Relaxed structures: SnSi3Ge4

In SnSi3Ge4, every Sn atom was replaced by Zr, Ta or Pb. Each began in the structure of SnSi3Ge4, and the atoms and the lattice relaxed within its symmetry.

PbSi3Ge4 (Amm2), relaxed in PBE (GPAW):
{"group": "Amm2", "cell": {"a": 4.082, "b": 8.227, "c": 11.669}, "sites": [["Ge", "2a", 0, 0, 0.1242], ["Ge", "2a", 0, 0, 0.6424], ["Ge", "4e", 0.5, 0.2339, 0.8678], ["Pb", "2b", 0.5, 0, 0.4984], ["Si", "2b", 0.5, 0, 0.9988], ["Si", "4d", 0, 0.2491, 0.7503]]}
